Ta2VN3 (Ima2)

Ta2VN3 was built from Ta2NbN3 (Ima2; itself made from TaN by substitution) by replacing Nb by V.

We optimised the atoms and lattice with plane-wave r2SCAN in our DFT code, keeping the symmetry. For comparison we relaxed it with PBEsol (our DFT code).

Computing times, on virtual CPUs of a shared AMD EPYC server
Method | k-points | One run
r2SCAN (our DFT code) | 7×7×7 | 1.7 min on 1 CPU
PBEsol (our DFT code) | 7×7×7 | 74 s on 1 CPU
OFR2 (VASP) | 7×7×7 | not given
revTPSS (VASP) | 7×7×7 | not given
HSE06 (our DFT code) | 7×7×7 | 65 s on 8 CPUs
HSE12s (our DFT code) | 7×7×7 | 2.4 min on 8 CPUs
PBEsol+DMFT (w2dynamics) | 8×8×8 | not given
One run is the wall time to compute the 12-atom cell from scratch, at fixed geometry with those k-points, plus any analysis of its bands, orbitals and charges, which differs between methods. DMFT's k-points and times are for primitive cells, which can have fewer atoms, and one run covers its bands and all the iterations of its loop.

The resistivity is only the part that phonons cause in a perfect, ordered crystal, by the Boltzmann equation with harmonic phonons and no thermal expansion. In tests, half of 74 compounds measured 1.1 to 2 times r2SCAN's value, or 1.2 to 2.1 times PBEsol's, in part from their defects. A quarter measured more, carbides often several times as much, and a few about a third less than was computed. Spin-orbit coupling is left out, and can matter with Ta: in tests with Ta, W, Re, Ir and Pt, leaving it out put the resistivity 4 to 36% low. The mean over directions is the inverse of the mean conductivity, and is near a polycrystal's value.

{"space_group": "Ima2 (No. 46)", "abc_angstrom": [5.641, 8.855, 5.124], "angles": [90, 90, 90], "sites": [["N", "4a", 0, 0, 0.1055], ["N", "8c", 0.0085, 0.3025, 0.1976], ["V", "4b", 0.25, 0.3312, 0.4956], ["Ta", "4a", 0, 0, 0.5005], ["Ta", "4b", 0.75, 0.1651, 0.0032]]}

Property | r2SCAN | PBEsol
Formation energy (eV/atom) | −1.259 | −1.249
Volume per atom (Å³) | 10.66 | 10.50
Resistivity from phonons at 300 K (mean over directions), in μΩ cm | 15.1 | 14.9
Bulk modulus (GPa) | n/a | 309

It has no band gap in r2SCAN, and the states at the Fermi level are mainly V d and Ta d. It has none in HSE06 or HSE12s either. Dynamical mean-field theory (PBEsol+DMFT in w2dynamics; U = 5.8 eV and J = 0.64 eV on V d; a static U of 6 eV on N p) describes the paramagnet at 600 K. Such results depend on U and J, and some true Mott insulators stay metals. The paramagnet is a Fermi liquid. It has a mass enhancement of 1.2 and no large unscreened d moment.

At 0 K, r2SCAN finds no imaginary vibration in a supercell of 96 atoms.